Tetragonal MgPt6Sn from first principles

This crystal was modelled from MgPt6Al (P4/mmm) by replacing Al by Sn.

The geometry is from r2SCAN (our DFT code, 500 eV cutoff) under symmetry constraints. Values from the hybrid HSE06 (our DFT code) and PBEsol (our DFT code) follow a separate relaxation.

Computing times, on virtual CPUs of a shared AMD EPYC server
Method | k-points | One run
r2SCAN (our DFT code) | 9×9×5 | 47 s on 1 CPU
PBEsol (our DFT code) | 9×9×5 | 35 s on 1 CPU
OFR2 (VASP) | 9×9×5 | not given
MS2 (VASP) | 9×9×5 | not given
HSE06 (our DFT code) | 7×7×4 | 48 s on 4 CPUs
HSE03+SOC (our DFT code) | 7×7×4 | 84 s on 16 CPUs
One run is the wall time to compute the 8-atom cell from scratch, at fixed geometry with those k-points, plus any analysis of its bands, orbitals and charges, which differs between methods.

The resistivity is only the part that phonons cause in a perfect, ordered crystal, by the Boltzmann equation with harmonic phonons and no thermal expansion. In tests, half of 74 compounds measured 1.1 to 2 times r2SCAN's value, or 1.2 to 2.1 times PBEsol's, in part from their defects. A quarter measured more, carbides often several times as much, and a few about a third less than was computed. Spin-orbit coupling is left out, and can matter with Pt: in tests with Ta, W, Re, Ir and Pt, leaving it out put the resistivity 4 to 36% low. The mean over directions is the inverse of the mean conductivity, and is near a polycrystal's value. HSE06 tends to make a metal's bands too wide and its moments too large, so a GGA is often nearer to measurement.

Formation energy (eV/atom): r2SCAN gives −0.518, HSE06 gives −0.620, PBEsol gives −0.497
Volume per atom (Å³): r2SCAN gives 15.71, HSE06 gives 15.59, PBEsol gives 15.49
Resistivity from phonons at 300 K (mean over directions), in μΩ cm: r2SCAN gives 28.5, PBEsol gives 26.1
Bulk modulus (GPa): PBEsol gives 223

It has no band gap in r2SCAN, and the states at the Fermi level are mainly Pt d. It has none in HSE06 or HSE03+SOC either.

At 0 K, r2SCAN finds no imaginary vibration in a supercell of 144 atoms.

The crystal is tetragonal (P4/mmm). Its primitive cell in extended XYZ format, in Å:
8
Lattice="3.9733 0 0 0 3.9733 0 0 0 7.9629" pbc="T T T"
Mg 0 0 0
Sn 0 0 3.981
Pt 1.987 1.987 0
Pt 1.987 1.987 3.981
Pt 0 1.987 1.94
Pt 0 1.987 6.023
Pt 1.987 0 1.94
Pt 1.987 0 6.023